Relaxed structures: Sr2ZrTiO6

In Sr2ZrTiO6, every Sr atom was replaced by Mg, Ba or Pb. Each began in the structure of Sr2ZrTiO6, and the atoms and the lattice relaxed within its symmetry.

Ba2ZrTiO6 (P4/mmm), held on the lattice of Sr2ZrTiO6, relaxed in PBE (VASP):
{"group": "P4/mmm", "cell": {"a": 5.724, "c": 4.084}, "sites": [["Ba", "2f", 0, 0.5, 0], ["O", "1a", 0, 0, 0], ["O", "1c", 0.5, 0.5, 0], ["O", "4k", 0.2579, 0.2579, 0.5], ["Ti", "1d", 0.5, 0.5, 0.5], ["Zr", "1b", 0, 0, 0.5]]}
